Computed properties of NaSbV4O12 (P-1)

The starting structure is that of CaV2O6 (C2/m), with Ca replaced by equal parts of Na and Sb in one ordered arrangement.

PBEsol: plane-wave DFT (Quantum ESPRESSO), gave the structure
HSE06: hybrid DFT (VASP), at the PBEsol geometry
r2SCAN: meta-GGA DFT (VASP), at the PBEsol geometry

Computing times, on virtual CPUs of a shared Intel Xeon server
Method | k-points | One run
PBEsol (Quantum ESPRESSO) | 4×3×3 | 2.5 min on 8 CPUs
r2SCAN (VASP) | 4×3×3 | not given
HSE06 (VASP) | 2×2×2 | not given
One run is the wall time to compute the 18-atom cell from scratch, at fixed geometry with those k-points, plus any analysis of its bands, orbitals and charges, which differs between methods.

Spin-orbit coupling is left out of the properties listed below, though the crystal holds Sb.

Property | Method and value
Band gap (eV) | PBEsol gives 1.40, HSE06 gives 2.32, r2SCAN gives 1.48
Formation energy (eV/atom) | PBEsol gives −2.219
Volume per atom (Å³) | PBEsol gives 14.17
Harmonic-mean electron mass (m_e) | PBEsol gives 3.632, r2SCAN gives 3.520
Harmonic-mean hole mass (m_e) | r2SCAN gives 3.82

In PBEsol the gap is indirect; the valence edge is mainly O p and Sb s; the conduction edge is mainly V d. The machine-learned potential SevenNet-l3i5+D3(BJ) has no result, as it relaxes the parent to another structure.

The crystal is triclinic, P-1 (No. 2), with a = 5.377 Å, b = 7.158 Å, c = 7.206 Å, α = 89.9°, β = 70.0°, γ = 78.8°. Its sites are O 2i (0.492, 0.599, 0.378), 2i (0.534, 0.390, 0.117), 2i (0.267, 0.872, 0.202), 2i (0.196, 0.264, 0.958), 2i (0.731, 0.129, 0.335), 2i (0.189, 0.261, 0.450); Na 1a (0, 0, 0); V 2i (0.518, 0.673, 0.120), 2i (0.484, 0.326, 0.378); Sb 1b (0, 0, 1/2).